Relaxed structures: Cd3Se2Te

In Cd3Se2Te, every Cd atom was replaced by Zn, Hg or Pb. Each began in the structure of Cd3Se2Te, and the atoms and the lattice relaxed within its symmetry.

Cd3Se2Te (P31m), relaxed in r2SCAN (VASP):
{"group": "P31m", "cell": {"a": 7.688, "c": 7.256}, "sites": [["Cd", "1a", 0, 0, 0.5047], ["Cd", "2b", "1/3", "2/3", 0.4824], ["Cd", "3c", 0, 0.3183, 0.0109], ["Se", "1a", 0, 0, 0.8736], ["Se", "3c", 0, 0.3285, 0.3776], ["Te", "2b", "1/3", "2/3", 0.8732]]}

Cd3Se2Te (P31m), relaxed in PBEsol (VASP):
{"group": "P31m", "cell": {"a": 7.62, "c": 7.195}, "sites": [["Cd", "1a", 0, 0, 0.5046], ["Cd", "2b", "1/3", "2/3", 0.4827], ["Cd", "3c", 0, 0.3185, 0.0109], ["Se", "1a", 0, 0, 0.8735], ["Se", "3c", 0, 0.3286, 0.3776], ["Te", "2b", "1/3", "2/3", 0.8731]]}

Cd3Se2Te (P31m), relaxed in N12 (VASP):
{"group": "P31m", "cell": {"a": 7.647, "c": 7.22}, "sites": [["Cd", "1a", 0, 0, 0.5054], ["Cd", "2b", "1/3", "2/3", 0.4828], ["Cd", "3c", 0, 0.319, 0.0106], ["Se", "1a", 0, 0, 0.8746], ["Se", "3c", 0, 0.3285, 0.3773], ["Te", "2b", "1/3", "2/3", 0.873]]}

Zn3Se2Te (P31m), relaxed in PBEsol (VASP):
{"group": "P31m", "cell": {"a": 7.07, "c": 6.709}, "sites": [["Se", "1a", 0, 0, 0.8732], ["Se", "3c", 0, 0.3283, 0.376], ["Te", "2b", "1/3", "2/3", 0.8736], ["Zn", "1a", 0, 0, 0.505], ["Zn", "2b", "1/3", "2/3", 0.4832], ["Zn", "3c", 0, 0.3162, 0.0118]]}

Zn3Se2Te (P31m), relaxed in N12 (VASP):
{"group": "P31m", "cell": {"a": 7.087, "c": 6.721}, "sites": [["Se", "1a", 0, 0, 0.873], ["Se", "3c", 0, 0.3285, 0.3759], ["Te", "2b", "1/3", "2/3", 0.8741], ["Zn", "1a", 0, 0, 0.5033], ["Zn", "2b", "1/3", "2/3", 0.4839], ["Zn", "3c", 0, 0.3162, 0.0117]]}

Hg3Se2Te (P31m), relaxed in PBEsol (VASP):
{"group": "P31m", "cell": {"a": 7.675, "c": 7.257}, "sites": [["Hg", "1a", 0, 0, 0.5033], ["Hg", "2b", "1/3", "2/3", 0.4855], ["Hg", "3c", 0, 0.3201, 0.0097], ["Se", "1a", 0, 0, 0.8735], ["Se", "3c", 0, 0.3292, 0.3769], ["Te", "2b", "1/3", "2/3", 0.8738]]}

Hg3Se2Te (P31m), relaxed in N12 (VASP):
{"group": "P31m", "cell": {"a": 7.73, "c": 7.308}, "sites": [["Hg", "1a", 0, 0, 0.5027], ["Hg", "2b", "1/3", "2/3", 0.4868], ["Hg", "3c", 0, 0.3202, 0.009], ["Se", "1a", 0, 0, 0.8738], ["Se", "3c", 0, 0.3293, 0.3763], ["Te", "2b", "1/3", "2/3", 0.8745]]}

Pb3Se2Te (P31m), unstable to distortion according to a learned potential, relaxed in r2SCAN (VASP):
{"group": "P31m", "cell": {"a": 9.148, "c": 6.439}, "sites": [["Pb", "1a", 0, 0, 0.4606], ["Pb", "2b", "1/3", "2/3", 0.4358], ["Pb", "3c", 0, 0.3202, 0.9653], ["Se", "1a", 0, 0, 0.9162], ["Se", "3c", 0, 0.332, 0.4218], ["Te", "2b", "1/3", "2/3", 0.9227]]}

Pb3Se2Te (P31m), unstable to distortion according to a learned potential, relaxed in PBEsol (VASP):
{"group": "P31m", "cell": {"a": 9.051, "c": 6.312}, "sites": [["Pb", "1a", 0, 0, 0.4516], ["Pb", "2b", "1/3", "2/3", 0.4345], ["Pb", "3c", 0, 0.3205, 0.9553], ["Se", "1a", 0, 0, 0.9249], ["Se", "3c", 0, 0.3323, 0.4292], ["Te", "2b", "1/3", "2/3", 0.9281]]}

Pb3Se2Te (P31m), unstable to distortion according to a learned potential, relaxed in N12 (VASP):
{"group": "P31m", "cell": {"a": 9.086, "c": 6.447}, "sites": [["Pb", "1a", 0, 0, 0.4633], ["Pb", "2b", "1/3", "2/3", 0.4377], ["Pb", "3c", 0, 0.3206, 0.9694], ["Se", "1a", 0, 0, 0.911], ["Se", "3c", 0, 0.3323, 0.4197], ["Te", "2b", "1/3", "2/3", 0.9191]]}

Hg3Se2Te (P31m), held on the lattice of Cd3Se2Te, relaxed in r2SCAN (VASP):
{"group": "P31m", "cell": {"a": 7.688, "c": 7.256}, "sites": [["Hg", "1a", 0, 0, 0.5041], ["Hg", "2b", "1/3", "2/3", 0.4847], ["Hg", "3c", 0, 0.3202, 0.0098], ["Se", "1a", 0, 0, 0.8739], ["Se", "3c", 0, 0.3289, 0.3772], ["Te", "2b", "1/3", "2/3", 0.8735]]}

Hg3Se2Te (P31m), held on the lattice of Cd3Se2Te, relaxed in PBEsol (VASP):
{"group": "P31m", "cell": {"a": 7.62, "c": 7.195}, "sites": [["Hg", "1a", 0, 0, 0.5039], ["Hg", "2b", "1/3", "2/3", 0.4846], ["Hg", "3c", 0, 0.3202, 0.0098], ["Se", "1a", 0, 0, 0.8737], ["Se", "3c", 0, 0.3291, 0.3773], ["Te", "2b", "1/3", "2/3", 0.8734]]}

Hg3Se2Te (P31m), held on the lattice of Cd3Se2Te, relaxed in N12 (VASP):
{"group": "P31m", "cell": {"a": 7.647, "c": 7.22}, "sites": [["Hg", "1a", 0, 0, 0.5033], ["Hg", "2b", "1/3", "2/3", 0.4859], ["Hg", "3c", 0, 0.3202, 0.0093], ["Se", "1a", 0, 0, 0.8736], ["Se", "3c", 0, 0.3292, 0.3769], ["Te", "2b", "1/3", "2/3", 0.874]]}
